Relaxed structures: Ru2Ni3PtAl6

The amount of Ge in Ru2Ni3PtAl6 was varied, by putting it in place of one Al atom (site 1 of 3) in cells of 48, 24 and 12 atoms. In each cell the atoms and the lattice relaxed.

Ru2Ni3PtAl6 (P4/mmm), relaxed in WC (GPAW):
{"group": "P4/mmm", "cell": {"a": 3.006, "c": 16.998}, "sites": [["Al", "2g", 0, 0, 0.0908], ["Al", "2g", 0, 0, 0.2517], ["Al", "2g", 0, 0, 0.4176], ["Ni", "1d", 0.5, 0.5, 0.5], ["Ni", "2h", 0.5, 0.5, 0.1662], ["Pt", "1c", 0.5, 0.5, 0], ["Ru", "2h", 0.5, 0.5, 0.334]]}

Ru2Ni3PtAl6 (P4/mmm), relaxed in r2SCAN-L (VASP):
{"group": "P4/mmm", "cell": {"a": 3.014, "c": 16.985}, "sites": [["Al", "2g", 0, 0, 0.0909], ["Al", "2g", 0, 0, 0.2516], ["Al", "2g", 0, 0, 0.4174], ["Ni", "1d", 0.5, 0.5, 0.5], ["Ni", "2h", 0.5, 0.5, 0.1658], ["Pt", "1c", 0.5, 0.5, 0], ["Ru", "2h", 0.5, 0.5, 0.3337]]}

Ru2Ni3PtAl6 (P4/mmm), relaxed in r2SCAN+SOC (our DFT code):
{"group": "P4/mmm", "cell": {"a": 3.005, "c": 16.948}, "sites": [["Al", "2g", 0, 0, 0.0904], ["Al", "2g", 0, 0, 0.2517], ["Al", "2g", 0, 0, 0.417], ["Ni", "1d", 0.5, 0.5, 0.5], ["Ni", "2h", 0.5, 0.5, 0.1656], ["Pt", "1c", 0.5, 0.5, 0], ["Ru", "2h", 0.5, 0.5, 0.3336]]}

Ge substituting for Al (site 1 of 3) in Ru2Ni3PtAl6 (P4/mmm), 4.17% Ge, relaxed in r2SCAN (our DFT code):
{"group": "I4mm", "cell": {"a": 6.024, "c": 33.854}, "sites": [["Al", "2a", 0, 0, 0.1272], ["Al", "2a", 0, 0, 0.2087], ["Al", "2a", 0, 0, 0.2915], ["Al", "2a", 0, 0, 0.3741], ["Al", "2a", 0, 0, 0.4553], ["Al", "2a", 0, 0, 0.5449], ["Al", "2a", 0, 0, 0.6258], ["Al", "2a", 0, 0, 0.7085], ["Al", "2a", 0, 0, 0.7915], ["Al", "2a", 0, 0, 0.8739], ["Al", "2a", 0, 0, 0.9543], ["Al", "4b", 0, 0.5, 0.0449], ["Al", "4b", 0, 0.5, 0.1259], ["Al", "4b", 0, 0.5, 0.2084], ["Al", "4b", 0, 0.5, 0.2915], ["Al", "4b", 0, 0.5, 0.3739], ["Al", "4b", 0, 0.5, 0.4548], ["Ge", "2a", 0, 0, 0.0482], ["Ni", "8c", 0.2494, 0.2494, 0.5824], ["Ni", "8c", 0.2499, 0.2499, 0.4171], ["Ni", "8c", 0.2499, 0.2499, 0.75], ["Pt", "8c", 0.2496, 0.2496, 0.9998], ["Ru", "8c", 0.2497, 0.2497, 0.6668], ["Ru", "8c", 0.25, 0.25, 0.3332]]}

Ge substituting for Al (site 1 of 3) in Ru2Ni3PtAl6 (P4/mmm), 4.17% Ge, relaxed in PBEsol (our DFT code):
{"group": "I4mm", "cell": {"a": 6.012, "c": 33.828}, "sites": [["Al", "2a", 0, 0, 0.1271], ["Al", "2a", 0, 0, 0.2088], ["Al", "2a", 0, 0, 0.2914], ["Al", "2a", 0, 0, 0.3742], ["Al", "2a", 0, 0, 0.4552], ["Al", "2a", 0, 0, 0.5449], ["Al", "2a", 0, 0, 0.6257], ["Al", "2a", 0, 0, 0.7086], ["Al", "2a", 0, 0, 0.7914], ["Al", "2a", 0, 0, 0.874], ["Al", "2a", 0, 0, 0.9543], ["Al", "4b", 0, 0.5, 0.0449], ["Al", "4b", 0, 0.5, 0.1259], ["Al", "4b", 0, 0.5, 0.2086], ["Al", "4b", 0, 0.5, 0.2914], ["Al", "4b", 0, 0.5, 0.374], ["Al", "4b", 0, 0.5, 0.4547], ["Ge", "2a", 0, 0, 0.048], ["Ni", "8c", 0.2497, 0.2497, 0.5826], ["Ni", "8c", 0.2498, 0.2498, 0.417], ["Ni", "8c", 0.2499, 0.2499, 0.75], ["Pt", "8c", 0.2496, 0.2496, 0.9998], ["Ru", "8c", 0.2497, 0.2497, 0.6669], ["Ru", "8c", 0.25, 0.25, 0.3331]]}

Ge substituting for Al (site 1 of 3) in Ru2Ni3PtAl6 (P4/mmm), 4.17% Ge, relaxed in r2SCAN-L (VASP):
{"group": "I4mm", "cell": {"a": 6.042, "c": 33.914}, "sites": [["Al", "2a", 0, 0, 0.1272], ["Al", "2a", 0, 0, 0.2089], ["Al", "2a", 0, 0, 0.2914], ["Al", "2a", 0, 0, 0.3742], ["Al", "2a", 0, 0, 0.4551], ["Al", "2a", 0, 0, 0.5449], ["Al", "2a", 0, 0, 0.6258], ["Al", "2a", 0, 0, 0.7087], ["Al", "2a", 0, 0, 0.7914], ["Al", "2a", 0, 0, 0.874], ["Al", "2a", 0, 0, 0.954], ["Al", "4b", 0, 0.5, 0.0451], ["Al", "4b", 0, 0.5, 0.1258], ["Al", "4b", 0, 0.5, 0.2086], ["Al", "4b", 0, 0.5, 0.2913], ["Al", "4b", 0, 0.5, 0.374], ["Al", "4b", 0, 0.5, 0.4545], ["Ge", "2a", 0, 0, 0.0487], ["Ni", "8c", 0.2476, 0.2476, 0.5827], ["Ni", "8c", 0.2498, 0.2498, 0.4169], ["Ni", "8c", 0.2499, 0.2499, 0.75], ["Pt", "8c", 0.2498, 0.2498, 0.9997], ["Ru", "8c", 0.2497, 0.2497, 0.6669], ["Ru", "8c", 0.2499, 0.2499, 0.3331]]}

Ge substituting for Al (site 1 of 3) in Ru2Ni3PtAl6 (P4/mmm), 4.17% Ge, relaxed in r2SCAN+SOC (our DFT code):
{"group": "I4mm", "cell": {"a": 6.024, "c": 33.839}, "sites": [["Al", "2a", 0, 0, 0.1271], ["Al", "2a", 0, 0, 0.2087], ["Al", "2a", 0, 0, 0.2915], ["Al", "2a", 0, 0, 0.3741], ["Al", "2a", 0, 0, 0.4554], ["Al", "2a", 0, 0, 0.5448], ["Al", "2a", 0, 0, 0.6257], ["Al", "2a", 0, 0, 0.7085], ["Al", "2a", 0, 0, 0.7915], ["Al", "2a", 0, 0, 0.874], ["Al", "2a", 0, 0, 0.9544], ["Al", "4b", 0, 0.5, 0.0448], ["Al", "4b", 0, 0.5, 0.1259], ["Al", "4b", 0, 0.5, 0.2084], ["Al", "4b", 0, 0.5, 0.2915], ["Al", "4b", 0, 0.5, 0.374], ["Al", "4b", 0, 0.5, 0.4549], ["Ge", "2a", 0, 0, 0.0481], ["Ni", "8c", 0.2494, 0.2494, 0.5824], ["Ni", "8c", 0.2498, 0.2498, 0.4172], ["Ni", "8c", 0.2499, 0.2499, 0.75], ["Pt", "8c", 0.2495, 0.2495, 0.9999], ["Ru", "8c", 0.2497, 0.2497, 0.6667], ["Ru", "8c", 0.25, 0.25, 0.3332]]}

Ge substituting for Al (site 1 of 3) in Ru2Ni3PtAl6 (P4/mmm), 4.17% Ge, relaxed in HSE06 (our DFT code):
{"group": "I4mm", "cell": {"a": 6.027, "c": 33.717}, "sites": [["Al", "2a", 0, 0, 0.1274], ["Al", "2a", 0, 0, 0.2083], ["Al", "2a", 0, 0, 0.2919], ["Al", "2a", 0, 0, 0.3737], ["Al", "2a", 0, 0, 0.4555], ["Al", "2a", 0, 0, 0.5448], ["Al", "2a", 0, 0, 0.6261], ["Al", "2a", 0, 0, 0.7081], ["Al", "2a", 0, 0, 0.7918], ["Al", "2a", 0, 0, 0.8735], ["Al", "2a", 0, 0, 0.9546], ["Al", "4b", 0, 0.5, 0.0449], ["Al", "4b", 0, 0.5, 0.1262], ["Al", "4b", 0, 0.5, 0.208], ["Al", "4b", 0, 0.5, 0.2918], ["Al", "4b", 0, 0.5, 0.3735], ["Al", "4b", 0, 0.5, 0.455], ["Ge", "2a", 0, 0, 0.0478], ["Ni", "8c", 0.2488, 0.2488, 0.582], ["Ni", "8c", 0.2499, 0.2499, 0.75], ["Ni", "8c", 0.2499, 0.2499, 0.4175], ["Pt", "8c", 0.2496, 0.2496, 0.9999], ["Ru", "8c", 0.2498, 0.2498, 0.6666], ["Ru", "8c", 0.25, 0.25, 0.3333]]}

Ge substituting for Al (site 1 of 3) in Ru2Ni3PtAl6 (P4/mmm), 8.33% Ge, relaxed in r2SCAN (our DFT code):
24
Lattice="-2.9962 2.9962 0 -2.9962 -2.9962 0 0 2.9962 17.1376" pbc="T T T"
Al -2.996 0 1.539
Ge -2.996 2.996 1.665
Ni -4.494 1.498 2.867
Ni -1.498 1.498 2.867
Al -2.996 0 4.339
Al -2.996 2.996 4.369
Ru -4.494 1.498 5.746
Ru -1.498 1.498 5.746
Al -2.996 0 7.157
Al -2.996 2.996 7.161
Ni -4.494 1.498 8.569
Ni -1.498 1.498 8.569
Al -2.996 0 9.98
Al -2.996 2.996 9.981
Ru -4.494 1.498 11.393
Ru -1.498 1.498 11.393
Al -2.996 0 12.802
Al -2.996 2.996 12.802
Ni -4.494 1.498 14.247
Ni -1.498 1.498 14.247
Al -2.996 0 15.57
Al -2.996 2.996 15.558
Pt -4.494 1.498 17.111
Pt -1.498 1.498 17.111

Ge substituting for Al (site 1 of 3) in Ru2Ni3PtAl6 (P4/mmm), 8.33% Ge, relaxed in PBEsol (our DFT code):
24
Lattice="-2.9828 2.9828 0 -2.9828 -2.9828 0 0 2.9828 17.2137" pbc="T T T"
Al -2.983 0 1.556
Ge -2.983 2.983 1.674
Ni -4.474 1.491 2.908
Ni -1.491 1.491 2.908
Al -2.983 0 4.364
Al -2.983 2.983 4.396
Ru -4.474 1.491 5.784
Ru -1.491 1.491 5.784
Al -2.983 0 7.199
Al -2.983 2.983 7.203
Ni -4.474 1.491 8.609
Ni -1.491 1.491 8.609
Al -2.983 0 10.016
Al -2.983 2.983 10.017
Ru -4.474 1.491 11.434
Ru -1.491 1.491 11.434
Al -2.983 0 12.854
Al -2.983 2.983 12.852
Ni -4.474 1.491 14.288
Ni -1.491 1.491 14.288
Al -2.983 0 15.629
Al -2.983 2.983 15.614
Pt -4.474 1.491 17.179
Pt -1.491 1.491 17.179

Ge substituting for Al (site 1 of 3) in Ru2Ni3PtAl6 (P4/mmm), 8.33% Ge, relaxed in N12 (VASP):
24
Lattice="-2.9545 2.9545 0 -2.9545 -2.9545 0 0 2.9545 17.4084" pbc="T T T"
Al -2.955 0 1.57
Ge -2.955 2.955 1.718
Ni -4.432 1.477 2.966
Ni -1.477 1.477 2.966
Al -2.955 0 4.418
Al -2.955 2.955 4.463
Ru -4.432 1.477 5.865
Ru -1.477 1.477 5.865
Al -2.955 0 7.298
Al -2.955 2.955 7.303
Ni -4.432 1.477 8.709
Ni -1.477 1.477 8.709
Al -2.955 0 10.114
Al -2.955 2.955 10.115
Ru -4.432 1.477 11.551
Ru -1.477 1.477 11.551
Al -2.955 0 13
Al -2.955 2.955 12.997
Ni -4.432 1.477 14.413
Ni -1.477 1.477 14.413
Al -2.955 0 15.793
Al -2.955 2.955 15.774
Pt -4.432 1.477 17.368
Pt -1.477 1.477 17.368

Ge substituting for Al (site 1 of 3) in Ru2Ni3PtAl6 (P4/mmm), 8.33% Ge, relaxed in r2SCAN-L (VASP):
24
Lattice="-2.9955 2.9955 0 -2.9955 -2.9955 0 0 2.9955 17.3023" pbc="T T T"
Al -2.995 0 1.57
Ge -2.995 2.995 1.695
Ni -4.493 1.498 2.938
Ni -1.498 1.498 2.938
Al -2.995 0 4.391
Al -2.995 2.995 4.429
Ru -4.493 1.498 5.823
Ru -1.498 1.498 5.823
Al -2.995 0 7.242
Al -2.995 2.995 7.248
Ni -4.493 1.498 8.657
Ni -1.498 1.498 8.657
Al -2.995 0 10.067
Al -2.995 2.995 10.067
Ru -4.493 1.498 11.491
Ru -1.498 1.498 11.491
Al -2.995 0 12.916
Al -2.995 2.995 12.915
Ni -4.493 1.498 14.352
Ni -1.498 1.498 14.352
Al -2.995 0 15.692
Al -2.995 2.995 15.678
Pt -4.493 1.498 17.248
Pt -1.498 1.498 17.248

Ge substituting for Al (site 1 of 3) in Ru2Ni3PtAl6 (P4/mmm), 8.33% Ge, relaxed in r2SCAN+SOC (our DFT code):
24
Lattice="-3.0005 3.0005 0 -3.0005 -3.0005 0 0 3.0005 17.0852" pbc="T T T"
Al -3.001 0 1.528
Ge -3.001 3.001 1.652
Ni -4.501 1.5 2.845
Ni -1.5 1.5 2.845
Al -3.001 0 4.32
Al -3.001 3.001 4.35
Ru -4.501 1.5 5.72
Ru -1.5 1.5 5.72
Al -3.001 0 7.132
Al -3.001 3.001 7.137
Ni -4.501 1.5 8.543
Ni -1.5 1.5 8.543
Al -3.001 0 9.952
Al -3.001 3.001 9.953
Ru -4.501 1.5 11.365
Ru -1.5 1.5 11.365
Al -3.001 0 12.767
Al -3.001 3.001 12.768
Ni -4.501 1.5 14.216
Ni -1.5 1.5 14.216
Al -3.001 0 15.528
Al -3.001 3.001 15.518
Pt -4.501 1.5 17.063
Pt -1.5 1.5 17.063

Ge substituting for Al (site 1 of 3) in Ru2Ni3PtAl6 (P4/mmm), 8.33% Ge, relaxed in HSE06 (our DFT code):
24
Lattice="-3.0172 3.0172 0 -3.0172 -3.0172 0 0 3.0172 16.8584" pbc="T T T"
Al -3.017 0 1.496
Ge -3.017 3.017 1.607
Ni -4.526 1.509 2.75
Ni -1.509 1.509 2.75
Al -3.017 0 4.263
Al -3.017 3.017 4.289
Ru -4.526 1.509 5.616
Ru -1.509 1.509 5.616
Al -3.017 0 7.01
Al -3.017 3.017 7.018
Ni -4.526 1.509 8.427
Ni -1.509 1.509 8.427
Al -3.017 0 9.847
Al -3.017 3.017 9.85
Ru -4.526 1.509 11.238
Ru -1.509 1.509 11.238
Al -3.017 0 12.594
Al -3.017 3.017 12.599
Ni -4.526 1.509 14.078
Ni -1.509 1.509 14.078
Al -3.017 0 15.341
Al -3.017 3.017 15.328
Pt -4.526 1.509 16.851
Pt -1.509 1.509 16.851

Ge substituting for Al (site 1 of 3) in Ru2Ni3PtAl6 (P4/mmm), 16.7% Ge, relaxed in r2SCAN (our DFT code):
12
Lattice="2.9936 0 0 0 2.9936 0 0 0 17.333" pbc="T T T"
Ge 0 0 1.667
Ni 1.497 1.497 2.986
Al 0 0 4.459
Ru 1.497 1.497 5.859
Al 0 0 7.274
Ni 1.497 1.497 8.684
Al 0 0 10.095
Ru 1.497 1.497 11.51
Al 0 0 12.917
Ni 1.497 1.497 14.351
Al 0 0 15.689
Pt 1.497 1.497 17.174

Ge substituting for Al (site 1 of 3) in Ru2Ni3PtAl6 (P4/mmm), 16.7% Ge, relaxed in PBEsol (our DFT code):
12
Lattice="2.9873 0 0 0 2.9873 0 0 0 17.3014" pbc="T T T"
Ge 0 0 1.65
Ni 1.494 1.494 2.983
Al 0 0 4.441
Ru 1.494 1.494 5.845
Al 0 0 7.263
Ni 1.494 1.494 8.666
Al 0 0 10.072
Ru 1.494 1.494 11.488
Al 0 0 12.899
Ni 1.494 1.494 14.328
Al 0 0 15.665
Pt 1.494 1.494 17.158

Ge substituting for Al (site 1 of 3) in Ru2Ni3PtAl6 (P4/mmm), 16.7% Ge, relaxed in WC (GPAW):
12
Lattice="2.9936 0 0 0 2.9936 0 0 0 17.3711" pbc="T T T"
Ge 0 0 1.658
Ni 1.497 1.497 3.005
Al 0 0 4.46
Ru 1.497 1.497 5.873
Al 0 0 7.297
Ni 1.497 1.497 8.703
Al 0 0 10.11
Ru 1.497 1.497 11.533
Al 0 0 12.951
Ni 1.497 1.497 14.379
Al 0 0 15.723
Pt 1.497 1.497 17.219

Ge substituting for Al (site 1 of 3) in Ru2Ni3PtAl6 (P4/mmm), 16.7% Ge, relaxed in r2SCAN-L (VASP):
12
Lattice="2.995 0 0 0 2.995 0 0 0 17.5326" pbc="T T T"
Ge 0 0 1.7
Ni 1.497 1.497 3.09
Al 0 0 4.541
Ru 1.497 1.497 5.961
Al 0 0 7.387
Ni 1.497 1.497 8.796
Al 0 0 10.205
Ru 1.497 1.497 11.63
Al 0 0 13.05
Ni 1.497 1.497 14.475
Al 0 0 15.826
Pt 1.497 1.497 17.301

Ge substituting for Al (site 1 of 3) in Ru2Ni3PtAl6 (P4/mmm), 16.7% Ge, relaxed in r2SCAN+SOC (our DFT code):
12
Lattice="2.9932 0 0 0 2.9932 0 0 0 17.3302" pbc="T T T"
Ge 0 0 1.663
Ni 1.497 1.497 2.984
Al 0 0 4.456
Ru 1.497 1.497 5.857
Al 0 0 7.272
Ni 1.497 1.497 8.683
Al 0 0 10.094
Ru 1.497 1.497 11.509
Al 0 0 12.916
Ni 1.497 1.497 14.351
Al 0 0 15.688
Pt 1.497 1.497 17.174

Ge substituting for Al (site 1 of 3) in Ru2Ni3PtAl6 (P4/mmm), 16.7% Ge, relaxed in HSE06 (our DFT code):
12
Lattice="2.9932 0 0 0 2.9932 0 0 0 17.285" pbc="T T T"
Ge 0 0 1.662
Ni 1.497 1.497 2.969
Al 0 0 4.461
Ru 1.497 1.497 5.849
Al 0 0 7.243
Ni 1.497 1.497 8.664
Al 0 0 10.079
Ru 1.497 1.497 11.481
Al 0 0 12.858
Ni 1.497 1.497 14.316
Al 0 0 15.654
Pt 1.497 1.497 17.117
